Relaxed structures: In3Ga5P8

In In3Ga5P8, one Ga atom in 10 (site 1 of 4) was replaced by Zn or Ge. All runs used one cell of 32 atoms, in which the atoms and the lattice relaxed.

In3Ga5P8 (Fmm2), relaxed in PBEsol (Quantum ESPRESSO):
{"group": "Fmm2", "cell": {"a": 7.911, "b": 7.914, "c": 22.431}, "sites": [["Ga", "4a", 0, 0, 0.1312], ["Ga", "4a", 0, 0, 0.3697], ["Ga", "4a", 0, 0, 0.6284], ["Ga", "8b", 0.25, 0.25, 0.2478], ["In", "4a", 0, 0, 0.8707], ["In", "8b", 0.25, 0.25, 0.0022], ["P", "8c", 0, 0.2367, 0.4333], ["P", "8c", 0, 0.2469, 0.6888], ["P", "8d", 0.2388, 0, 0.3064], ["P", "8d", 0.2469, 0, 0.0714]]}

In3Ga5P8 (Fmm2), relaxed in BEEF-vdW (VASP):
{"group": "Fmm2", "cell": {"a": 8.038, "b": 8.042, "c": 22.809}, "sites": [["Ga", "4a", 0, 0, 0.1311], ["Ga", "4a", 0, 0, 0.3697], ["Ga", "4a", 0, 0, 0.6286], ["Ga", "8b", 0.25, 0.25, 0.2478], ["In", "4a", 0, 0, 0.8707], ["In", "8b", 0.25, 0.25, 0.0022], ["P", "8c", 0, 0.2367, 0.4333], ["P", "8c", 0, 0.2471, 0.6888], ["P", "8d", 0.2388, 0, 0.3064], ["P", "8d", 0.2471, 0, 0.0714]]}

Zn substituting for Ga (site 1 of 4) in In3Ga5P8 (Fmm2), 1 in 10, relaxed in r2SCAN (VASP):
32
Lattice="7.8909 0 0 0 -7.9119 0 -3.9455 0 -11.3504" pbc="T T T"
P 0 -6.033 -9.825
P 3.945 -5.815 -9.842
P 3.945 -2.097 -9.842
P 0 -1.879 -9.825
In 0 -3.956 -8.387
Zn 3.945 -3.956 -8.398
Ga 0 0 -8.388
In 3.945 0 -8.447
P -1.891 0 -6.956
P 1.891 0 -6.956
P -2.076 -3.956 -6.941
P 2.076 -3.956 -6.941
Ga 1.964 -5.923 -5.632
Ga 5.927 -5.923 -5.632
Ga 1.964 -1.989 -5.632
Ga 5.927 -1.989 -5.632
P 3.945 -5.956 -4.296
P 0 -5.921 -4.274
P 0 -1.991 -4.274
P 3.945 -1.956 -4.296
Ga 3.945 -3.956 -2.983
Ga 0 0 -2.96
Ga 0 -3.956 -2.92
Ga 3.945 0 -2.94
P 1.999 -3.956 -1.621
P 5.892 -3.956 -1.621
P 1.965 0 -1.632
P 5.925 0 -1.632
In 1.959 -5.943 -0.046
In 5.931 -5.943 -0.046
In 1.959 -1.969 -0.046
In 5.931 -1.969 -0.046

Zn substituting for Ga (site 1 of 4) in In3Ga5P8 (Fmm2), 1 in 10, relaxed in PBEsol (Quantum ESPRESSO):
32
Lattice="7.8598 0 0 0 -7.8808 0 -3.9299 0 -11.2987" pbc="T T T"
P 0 -6.007 -9.783
P 3.93 -5.785 -9.791
P 3.93 -2.096 -9.791
P 0 -1.874 -9.783
Zn 3.93 -3.94 -8.358
Ga 0 0 -8.352
In 3.93 0 -8.414
In 0 -3.94 -8.348
P -2.073 -3.94 -6.918
P 2.073 -3.94 -6.918
P -1.886 0 -6.926
P 1.886 0 -6.926
Ga 1.956 -5.898 -5.608
Ga 5.904 -5.898 -5.608
Ga 1.956 -1.983 -5.608
Ga 5.904 -1.983 -5.608
P 0 -5.895 -4.254
P 3.93 -5.933 -4.277
P 0 -1.986 -4.254
P 3.93 -1.948 -4.277
Ga 3.93 -3.94 -2.971
Ga 0 -3.94 -2.9
Ga 0 0 -2.949
Ga 3.93 0 -2.923
P 1.993 -3.94 -1.609
P 5.867 -3.94 -1.609
P 1.956 0 -1.621
P 5.904 0 -1.621
In 1.95 -5.92 -0.044
In 5.909 -5.92 -0.044
In 1.95 -1.961 -0.044
In 5.909 -1.961 -0.044

Zn substituting for Ga (site 1 of 4) in In3Ga5P8 (Fmm2), 1 in 10, relaxed in BEEF-vdW (VASP):
32
Lattice="7.9957 0 0 0 -8.0155 0 -3.9978 0 -11.4937" pbc="T T T"
P 0 -6.11 -9.951
P 3.998 -5.894 -9.97
P 3.998 -2.121 -9.97
P 0 -1.905 -9.951
In 3.998 0 -8.557
In 0 -4.008 -8.494
Zn 3.998 -4.008 -8.503
Ga 0 0 -8.496
P -2.099 -4.008 -7.027
P 2.099 -4.008 -7.027
P -1.917 0 -7.046
P 1.917 0 -7.046
Ga 1.989 -6.001 -5.701
Ga 6.007 -6.001 -5.701
Ga 1.989 -2.014 -5.701
Ga 6.007 -2.014 -5.701
P 0 -5.999 -4.325
P 3.998 -6.033 -4.35
P 0 -2.017 -4.325
P 3.998 -1.982 -4.35
Ga 0 -4.008 -2.954
Ga 3.998 -4.008 -3.019
Ga 0 0 -2.997
Ga 3.998 0 -2.978
P 1.993 0 -1.652
P 6.003 0 -1.652
P 2.026 -4.008 -1.638
P 5.97 -4.008 -1.638
In 1.986 -6.022 -0.047
In 6.01 -6.022 -0.047
In 1.986 -1.993 -0.047
In 6.01 -1.993 -0.047

Ge substituting for Ga (site 1 of 4) in In3Ga5P8 (Fmm2), 1 in 10, relaxed in r2SCAN (VASP):
32
Lattice="7.9461 0 0 0 -7.9702 0 -3.9731 0 -11.2921" pbc="T T T"
P 0 -6.091 -9.782
P 3.973 -5.908 -9.798
P 3.973 -2.063 -9.798
P 0 -1.879 -9.782
In 0 -3.985 -8.393
Ge 3.973 -3.985 -8.357
In 3.973 0 -8.352
Ga 0 0 -8.343
P -2.047 -3.985 -6.897
P 2.047 -3.985 -6.897
P -1.894 0 -6.912
P 1.894 0 -6.912
Ga 1.984 -5.984 -5.584
Ga 5.962 -5.984 -5.584
Ga 1.984 -1.986 -5.584
Ga 5.962 -1.986 -5.584
P 0 -5.957 -4.256
P 3.973 -5.992 -4.268
P 0 -2.013 -4.256
P 3.973 -1.978 -4.268
Ga 3.973 -3.985 -2.953
Ga 0 0 -2.954
Ga 0 -3.985 -2.908
Ga 3.973 0 -2.93
P 2.006 -3.985 -1.609
P 5.94 -3.985 -1.609
P 1.976 0 -1.632
P 5.97 0 -1.632
In 1.996 -5.991 -0.064
In 5.95 -5.991 -0.064
In 1.996 -1.979 -0.064
In 5.95 -1.979 -0.064

Ge substituting for Ga (site 1 of 4) in In3Ga5P8 (Fmm2), 1 in 10, relaxed in PBEsol (Quantum ESPRESSO):
32
Lattice="7.9258 0 0 0 -7.951 0 -3.9629 0 -11.2439" pbc="T T T"
P 3.963 -5.891 -9.753
P 3.963 -2.06 -9.753
P 0 -6.076 -9.744
P 0 -1.875 -9.744
In 0 -3.976 -8.364
Ge 3.963 -3.976 -8.322
Ga 0 0 -8.31
In 3.963 0 -8.313
P -2.043 -3.976 -6.873
P 2.043 -3.976 -6.873
P -1.889 0 -6.884
P 1.889 0 -6.884
Ga 1.982 -5.971 -5.561
Ga 5.944 -5.971 -5.561
Ga 1.982 -1.98 -5.561
Ga 5.944 -1.98 -5.561
P 3.963 -5.978 -4.246
P 0 -5.939 -4.241
P 0 -2.012 -4.241
P 3.963 -1.973 -4.246
Ga 0 -3.976 -2.892
Ga 3.963 -3.976 -2.939
Ga 0 0 -2.948
Ga 3.963 0 -2.909
P 2 -3.976 -1.6
P 5.926 -3.976 -1.6
P 1.966 0 -1.62
P 5.96 0 -1.62
In 1.99 -5.974 -0.063
In 5.935 -5.974 -0.063
In 1.99 -1.977 -0.063
In 5.935 -1.977 -0.063

Ge substituting for Ga (site 1 of 4) in In3Ga5P8 (Fmm2), 1 in 10, relaxed in BEEF-vdW (VASP):
32
Lattice="8.0597 0 0 0 -8.0781 0 -4.0298 0 -11.4515" pbc="T T T"
P 0 -6.171 -9.923
P 4.03 -5.986 -9.94
P 4.03 -2.092 -9.94
P 0 -1.907 -9.923
In 0 -4.039 -8.512
Ge 4.03 -4.039 -8.477
Ga 0 0 -8.464
In 4.03 0 -8.468
P -2.077 -4.039 -6.997
P 2.077 -4.039 -6.997
P -1.921 0 -7.012
P 1.921 0 -7.012
Ga 2.012 -6.068 -5.661
Ga 6.047 -6.068 -5.661
Ga 2.012 -2.01 -5.661
Ga 6.047 -2.01 -5.661
P 4.03 -6.074 -4.327
P 0 -6.038 -4.315
P 0 -2.04 -4.315
P 4.03 -2.004 -4.327
Ga 4.03 -4.039 -2.996
Ga 0 0 -2.993
Ga 4.03 0 -2.966
Ga 0 -4.039 -2.945
P 2.035 -4.039 -1.632
P 6.024 -4.039 -1.632
P 2.004 0 -1.65
P 6.056 0 -1.65
In 2.027 -6.068 -0.065
In 6.032 -6.068 -0.065
In 2.027 -2.01 -0.065
In 6.032 -2.01 -0.065
